Relaxed structures: Ga2TeSe

Hydrostatic pressure was applied to Ga2TeSe. The atoms and the lattice relaxed at each pressure.

Ga2TeSe (P-6m2), at 1 GPa, relaxed in PBE+D3(BJ) (GPAW):
{"group": "P-6m2", "cell": {"a": 3.907, "c": 15.996}, "sites": [["Ga", "2g", 0, 0, 0.4242], ["Ga", "2i", "2/3", "1/3", 0.0764], ["Se", "2g", 0, 0, 0.1462], ["Te", "2i", "2/3", "1/3", 0.3397]]}
